Relaxed structures: TlBr

In TlBr, every Tl atom was replaced by K or Cs. Each began in the structure of TlBr, and the atoms and the lattice relaxed within its symmetry.

TlBr (Pm-3m), unstable to distortion according to a learned potential, relaxed in PBEsol (GPAW):
{"group": "Pm-3m", "cell": {"a": 3.908}, "sites": [["Br", "1b", 0.5, 0.5, 0.5], ["Tl", "1a", 0, 0, 0]]}

TlBr (Pm-3m), unstable to distortion according to a learned potential, relaxed in optB86b-vdW (VASP):
{"group": "Pm-3m", "cell": {"a": 3.96}, "sites": [["Br", "1b", 0.5, 0.5, 0.5], ["Tl", "1a", 0, 0, 0]]}

KBr (Pm-3m), relaxed in optB86b-vdW (VASP):
{"group": "Pm-3m", "cell": {"a": 3.946}, "sites": [["Br", "1b", 0.5, 0.5, 0.5], ["K", "1a", 0, 0, 0]]}

CsBr (Pm-3m), relaxed in optB86b-vdW (VASP):
{"group": "Pm-3m", "cell": {"a": 4.267}, "sites": [["Br", "1b", 0.5, 0.5, 0.5], ["Cs", "1a", 0, 0, 0]]}

CsBr (Pm-3m), held on the lattice of TlBr, relaxed in PBEsol (GPAW):
{"group": "Pm-3m", "cell": {"a": 3.908}, "sites": [["Br", "1b", 0.5, 0.5, 0.5], ["Cs", "1a", 0, 0, 0]]}

CsBr (Pm-3m), held on the lattice of TlBr, relaxed in optB86b-vdW (VASP):
{"group": "Pm-3m", "cell": {"a": 3.96}, "sites": [["Br", "1b", 0.5, 0.5, 0.5], ["Cs", "1a", 0, 0, 0]]}
